Trigonal Pb4Hg4S7Se from first principles

Pb4Hg4S7Se was built from Pb4Cd4S7Se (P3m1; itself made from CdS by substitution) by replacing Cd by Hg.

r2SCAN: meta-GGA DFT (VASP), gave the structure
HSE06: hybrid DFT (VASP), at the r2SCAN geometry
PBEsol: plane-wave DFT (VASP), relaxed for itself
MACE-MPA-0: machine-learned potential, relaxed for itself

Computing times, on virtual CPUs of a shared Intel Xeon server
Method | k-points | One run
r2SCAN (VASP) | 7×7×1 | not given
r2SCAN (GPAW) | 7×7×1 | 8.5 min on 8 CPUs
PBEsol (VASP) | 7×7×1 | not given
MVS (VASP) | 7×7×1 | not given
r2SCANh (VASP) | 4×4×1 | not given
HSE06 (VASP) | 4×4×1 | not given
MACE-MPA-0 | n/a | under 1 s on 1 CPU
One run is the wall time to compute the 16-atom cell from scratch, at fixed geometry with those k-points, plus any analysis of its bands, orbitals and charges, which differs between methods.

A machine-learned potential finds that this structure, once disturbed, distorts and gains at least 48 meV per atom. Spin-orbit coupling is left out of the properties listed below, though the crystal holds Hg and Pb. The formation energy's elemental references include the S8 molecule.

The crystal is trigonal (P3m1). Its primitive cell in POSCAR format:
Pb4Hg4S7Se
1.0
4.2561 0 0
-2.1281 3.6859 0
0 0 31.5047
S Se Hg Pb
7 1 4 4
Direct
0 0 0.2169
0.6667 0.3333 0.1099
0 0 0.4648
0.6667 0.3333 0.3238
0 0 0.7116
0.6667 0.3333 0.5725
0.6667 0.3333 0.851
0 0 0.9955
0 0 0.1316
0.6667 0.3333 0.0256
0.6667 0.3333 0.2384
0.6667 0.3333 0.4876
0 0 0.3651
0 0 0.6133
0 0 0.893
0.6667 0.3333 0.7532

Property | Method and value
Band gap (eV) | r2SCAN gives 0.14, HSE06 gives 0.64, PBEsol gives 0.00
Formation energy (eV/atom) | r2SCAN gives −0.318, PBEsol gives −0.234, MACE-MPA-0 gives −0.252
Volume per atom (Å³) | r2SCAN gives 30.89, PBEsol gives 30.00, MACE-MPA-0 gives 32.10

The r2SCAN gap is so narrow that the bands may be crossed or inverted.

At 0 K, MACE-MPA-0 finds a vibration that is very soft or unstable.